Relaxed structures: Ga6PAs5

One point defect at a time was put into Ga6PAs5: Ga vacancy (site 3 of 3); P-on-As antisite (site 2 of 3). The perfect cell has 24 atoms. Its lattice was held, and the atoms relaxed.

Ga6PAs5 (P-4m2), relaxed in OFR2 (VASP):
{"group": "P-4m2", "cell": {"a": 3.959, "c": 16.789}, "sites": [["As", "1b", 0.5, 0.5, 0], ["As", "2e", 0, 0, 0.1687], ["As", "2f", 0.5, 0.5, 0.3372], ["Ga", "2g", 0, 0.5, 0.253], ["Ga", "2g", 0, 0.5, 0.5785], ["Ga", "2g", 0, 0.5, 0.9157], ["P", "1d", 0, 0, 0.5]]}

A neutral Ga vacancy (site 3 of 3) in Ga6PAs5 (P-4m2), 24-atom cell, relaxed in r2SCAN (VASP):
23
Lattice="3.9816 3.9816 0 -3.9816 3.9816 0 0 -3.9816 16.8882" pbc="T T T"
As -1.991 1.993 0.016
As 1.991 1.989 0.016
Ga -1.991 3.982 1.47
Ga 1.991 3.982 1.458
As -0.01 0 2.893
As 0.01 3.982 2.893
Ga 0 1.991 4.37
Ga 0 5.972 4.37
As 1.991 1.91 5.786
As -1.991 2.072 5.786
Ga 1.991 3.982 7.104
P -0.021 0 8.377
P 0.021 3.982 8.377
Ga 0 -1.991 9.658
Ga 0 1.991 9.658
As -1.991 1.995 11.148
As 1.991 1.987 11.148
Ga -1.991 0 12.565
Ga 1.991 0 12.579
As -0.003 0 14.024
As 0.003 3.982 14.024
Ga 0 -1.991 15.463
Ga 0 1.991 15.463

A neutral Ga vacancy (site 3 of 3) in Ga6PAs5 (P-4m2), 24-atom cell, relaxed in PBEsol (VASP):
23
Lattice="3.9779 3.9779 0 -3.9779 3.9779 0 0 -3.9779 16.8526" pbc="T T T"
As -1.989 2 0.031
As -1.989 5.956 0.031
Ga -1.989 3.978 1.515
Ga 1.989 3.978 1.467
As -0.027 0 2.935
As 0.027 3.978 2.935
Ga 0 1.989 4.421
Ga 0 5.967 4.421
As 1.989 1.816 5.864
As -1.989 2.162 5.864
Ga 1.989 3.978 7.061
P 0.018 0 8.285
P -0.018 3.978 8.285
Ga 0 -1.989 9.583
Ga 0 1.989 9.583
As -1.989 1.983 11.078
As 1.989 1.995 11.078
Ga -1.989 0 12.518
Ga 1.989 0 12.508
As 0.003 0 13.977
As -0.003 3.978 13.977
Ga 0 -1.989 15.428
Ga 0 1.989 15.428

A neutral Ga vacancy (site 3 of 3) in Ga6PAs5 (P-4m2), 24-atom cell, relaxed in OFR2 (VASP):
23
Lattice="3.9595 3.9595 0 -3.9595 3.9595 0 0 -3.9595 16.7889" pbc="T T T"
As -1.98 1.987 0.023
As -1.98 5.932 0.023
Ga -1.98 3.959 1.487
Ga 1.98 3.959 1.454
As -0.02 0 2.901
As 0.02 3.959 2.901
Ga 0 1.98 4.374
Ga 0 5.939 4.374
As 1.98 1.847 5.799
As -1.98 2.113 5.799
Ga 1.98 3.959 7.045
P 0.01 0 8.283
P -0.01 3.959 8.283
Ga 0 -1.98 9.576
Ga 0 1.98 9.576
As -1.98 1.977 11.059
As 1.98 1.982 11.059
Ga -1.98 0 12.485
Ga 1.98 0 12.483
As 0.001 0 13.934
As -0.001 3.959 13.934
Ga 0 -1.98 15.372
Ga 0 1.98 15.372

A neutral P-on-As antisite (site 2 of 3) in Ga6PAs5 (P-4m2), 24-atom cell, relaxed in r2SCAN (VASP):
24
Lattice="3.9816 3.9816 0 -3.9816 3.9816 0 0 -3.9816 16.8882" pbc="T T T"
As -1.991 1.991 0.034
As 1.991 1.991 0.034
Ga -2.035 3.982 1.467
Ga 2.035 3.982 1.467
P 0 0 2.85
As 0 3.982 2.848
Ga 0 1.948 4.231
Ga 0 6.016 4.231
As -1.991 1.991 5.661
As 1.991 1.991 5.661
Ga -1.976 3.982 7.092
Ga 1.976 3.982 7.092
P 0 0 8.415
P 0 3.982 8.439
Ga 0 -1.982 9.761
Ga 0 1.982 9.761
As -1.991 1.991 11.193
As 1.991 1.991 11.193
Ga -2 0 12.623
Ga 2 0 12.623
As 0 0 14.044
As 0 3.982 14.07
Ga 0 -1.976 15.49
Ga 0 1.976 15.49

A neutral P-on-As antisite (site 2 of 3) in Ga6PAs5 (P-4m2), 24-atom cell, relaxed in PBEsol (VASP):
24
Lattice="3.9779 3.9779 0 -3.9779 3.9779 0 0 -3.9779 16.8526" pbc="T T T"
As -1.989 1.989 0.036
As 1.989 1.989 0.036
Ga -2.035 3.978 1.467
Ga 2.035 3.978 1.467
P 0 0 2.845
As 0 3.978 2.845
Ga 0 1.942 4.223
Ga 0 6.013 4.223
As -1.989 1.989 5.651
As 1.989 1.989 5.651
Ga -1.973 3.978 7.08
Ga 1.973 3.978 7.08
P 0 0 8.394
P 0 3.978 8.421
Ga 0 -1.98 9.735
Ga 0 1.98 9.735
As -1.989 1.989 11.165
As 1.989 1.989 11.165
Ga -2 0 12.594
Ga 2 0 12.594
As 0 0 14.01
As 0 3.978 14.042
Ga 0 -1.972 15.458
Ga 0 1.972 15.458

A neutral P-on-As antisite (site 2 of 3) in Ga6PAs5 (P-4m2), 24-atom cell, relaxed in OFR2 (VASP):
24
Lattice="3.9595 3.9595 0 -3.9595 3.9595 0 0 -3.9595 16.7889" pbc="T T T"
As -1.98 1.98 0.033
As 1.98 1.98 0.033
Ga -2.024 3.959 1.459
Ga 2.024 3.959 1.459
P 0 0 2.835
As 0 3.959 2.831
Ga 0 1.939 4.208
Ga 0 5.98 4.208
As -1.98 1.98 5.629
As 1.98 1.98 5.629
Ga -1.969 3.959 7.052
Ga 1.969 3.959 7.052
P 0 0 8.368
P 0 3.959 8.386
Ga 0 -1.974 9.703
Ga 0 1.974 9.703
As -1.98 1.98 11.126
As 1.98 1.98 11.126
Ga -1.986 0 12.548
Ga 1.986 0 12.548
As 0 0 13.962
As 0 3.959 13.984
Ga 0 -1.967 15.398
Ga 0 1.967 15.398
